Relaxed structures: Mg3CdZn4O8

Hydrostatic pressure was applied to Mg3CdZn4O8. The atoms and the lattice relaxed at each pressure.

Mg3CdZn4O8 (Pm), at 3 GPa, relaxed in PBE (VASP):
{"group": "Pm", "cell": {"a": 5.269, "b": 6.649, "c": 5.712, "beta": 90.05}, "sites": [["Cd", "1b", 0.9958, 0.5, 0.1688], ["Mg", "1a", 0.0008, 0, 0.1686], ["Mg", "1a", 0.499, 0, 0.8316], ["Mg", "1b", 0.4986, 0.5, 0.8203], ["O", "1a", 0.3758, 0, 0.1608], ["O", "1a", 0.8763, 0, 0.844], ["O", "1b", 0.4212, 0.5, 0.1619], ["O", "1b", 0.8732, 0.5, 0.7999], ["O", "2c", 0.3807, 0.2475, 0.6706], ["O", "2c", 0.8735, 0.2275, 0.3453], ["Zn", "2c", 0.0004, 0.2419, 0.6694], ["Zn", "2c", 0.4963, 0.2438, 0.3367]]}

Mg3CdZn4O8 (Pm), at 6 GPa, relaxed in PBE (VASP):
{"group": "Pm", "cell": {"a": 5.225, "b": 6.608, "c": 5.67, "beta": 90.07}, "sites": [["Cd", "1b", 0.9957, 0.5, 0.1689], ["Mg", "1a", 0.0008, 0, 0.1685], ["Mg", "1a", 0.4988, 0, 0.8313], ["Mg", "1b", 0.4983, 0.5, 0.82], ["O", "1a", 0.3759, 0, 0.1604], ["O", "1a", 0.8761, 0, 0.8444], ["O", "1b", 0.4222, 0.5, 0.1617], ["O", "1b", 0.8734, 0.5, 0.7993], ["O", "2c", 0.3811, 0.2475, 0.6708], ["O", "2c", 0.8737, 0.2273, 0.3454], ["Zn", "2c", 0.0003, 0.2417, 0.67], ["Zn", "2c", 0.4956, 0.2437, 0.3365]]}

Mg3CdZn4O8 (Pm), at 12 GPa, relaxed in PBE (VASP):
{"group": "Pm", "cell": {"a": 5.142, "b": 6.542, "c": 5.597, "beta": 90.12}, "sites": [["Cd", "1b", 0.9953, 0.5, 0.1693], ["Mg", "1a", 0.0006, 0, 0.1687], ["Mg", "1a", 0.4982, 0, 0.8308], ["Mg", "1b", 0.4975, 0.5, 0.8192], ["O", "1a", 0.3764, 0, 0.1596], ["O", "1a", 0.8759, 0, 0.8449], ["O", "1b", 0.4245, 0.5, 0.1611], ["O", "1b", 0.874, 0.5, 0.798], ["O", "2c", 0.3821, 0.2474, 0.6713], ["O", "2c", 0.8742, 0.2268, 0.3456], ["Zn", "2c", 0.494, 0.2436, 0.336], ["Zn", "2c", 0.9998, 0.2411, 0.6714]]}
